CsRb3O4 (C2)

CsRb3O4 was derived from CsO (Immm) by replacing 75% of the Cs by Rb in an ordered pattern.

Structure relaxed by PBEsol in the program VASP. Also run on that structure: revPBE (Quantum ESPRESSO).

Computing times, on virtual CPUs of a shared server
Method | k-points | One run
PBEsol (VASP) | 5×5×3 | not given
revPBE (Quantum ESPRESSO) | 5×5×3 | 82 s on 2 CPUs
One run is the wall time to compute the 8-atom cell from scratch, at fixed geometry with those k-points, plus any analysis of its bands, orbitals and charges, which differs between methods.

The crystal is monoclinic (C2). Its primitive cell in extended XYZ format, in Å:
8
Lattice="-2.0946 3.0328 -3.5658 2.0946 -3.0328 -3.5658 -4.1937 -6.0687 0" pbc="T T T"
O -2.078 -5.255 -3.557
O -2.117 0.687 -3.527
O -2.076 -6.755 -3.527
O -2.116 -0.813 -3.557
Cs 0 0 -5.393
Rb -2.097 -3.034 -1.697
Rb 0 0 -1.892
Rb -2.097 -3.034 -5.377

Cs has 6 O at 2.90 to 2.92 Å; Rb has 6 O at 2.76 to 3.04 Å.

Property | Method and value
Band gap (eV) | PBEsol gives 1.78, revPBE gives 2.10
Formation energy (eV/atom) | PBEsol gives −1.097
Volume per atom (Å³) | PBEsol gives 22.67
Mean static permittivity | PBEsol gives 6.6
Bulk modulus (GPa) | PBEsol gives 28
Harmonic-mean electron mass (m_e) | PBEsol gives 0.624
Harmonic-mean hole mass (m_e) | PBEsol gives 2.14
Long-wavelength refractive index | PBEsol gives 1.71
Shear modulus (GPa) | PBEsol gives 9
Debye temperature from elasticity (K) | PBEsol gives 176

In PBEsol the gap is indirect; the valence edge is mainly O p. Local-orbital RPBE in the program SIESTA disagrees on the volume per atom, giving 26.27 Å³.

At 0 K, PBEsol finds no imaginary vibration at the zone centre. Its PBEsol energy of mixing from CsO and RbO in the Immm structure is +4 meV/atom.